Relaxed structures: FeCO3

Biaxial strain was applied to FeCO3 in the (11-20) plane. Positive strain is tensile. The atoms and the rest of the lattice relaxed, so that the only stress is the imposed one.

FeCO3 (R-3c), -2% biaxial strain in the (11-20) plane, spin-polarized, relaxed in PBEsol:
{"group": "C2/c", "cell": {"a": 7.933, "b": 4.766, "c": 5.537, "beta": 118.53}, "sites": [["C", "4e", 0, 0.2495, 0.75], ["Fe", "4d", 0.25, 0.25, 0.5], ["O", "4e", 0, 0.4799, 0.25], ["O", "8f", 0.1404, 0.1128, 0.7501]]}

FeCO3 (R-3c), -1% biaxial strain in the (11-20) plane, spin-polarized, relaxed in PBEsol:
{"group": "C2/c", "cell": {"a": 8.014, "b": 4.718, "c": 5.593, "beta": 118.53}, "sites": [["C", "4e", 0, 0.2498, 0.75], ["Fe", "4d", 0.25, 0.25, 0.5], ["O", "4e", 0, 0.4766, 0.25], ["O", "8f", 0.1392, 0.1123, 0.7499]]}

FeCO3 (R-3c), +1% biaxial strain in the (11-20) plane, spin-polarized, relaxed in PBEsol:
{"group": "C2/c", "cell": {"a": 8.176, "b": 4.632, "c": 5.706, "beta": 118.53}, "sites": [["C", "4e", 0, 0.25, 0.75], ["Fe", "4d", 0.25, 0.25, 0.5], ["O", "4e", 0, 0.4712, 0.25], ["O", "8f", 0.1372, 0.111, 0.7505]]}

FeCO3 (R-3c), +2% biaxial strain in the (11-20) plane, spin-polarized, relaxed in PBEsol:
{"group": "C2/c", "cell": {"a": 8.257, "b": 4.594, "c": 5.763, "beta": 118.53}, "sites": [["C", "4e", 0, 0.2497, 0.75], ["Fe", "4d", 0.25, 0.25, 0.5], ["O", "4e", 0, 0.4693, 0.25], ["O", "8f", 0.1364, 0.1098, 0.7512]]}

FeCO3 (R-3c), +2% biaxial strain in the (11-20) plane, other dimensions held, spin-polarized, relaxed in PBEsol:
{"group": "C2/c", "cell": {"a": 8.257, "b": 4.674, "c": 5.763, "beta": 118.53}, "sites": [["C", "4e", 0, 0.2495, 0.75], ["Fe", "4d", 0.25, 0.25, 0.5], ["O", "4e", 0, 0.4737, 0.25], ["O", "8f", 0.1363, 0.1114, 0.751]]}
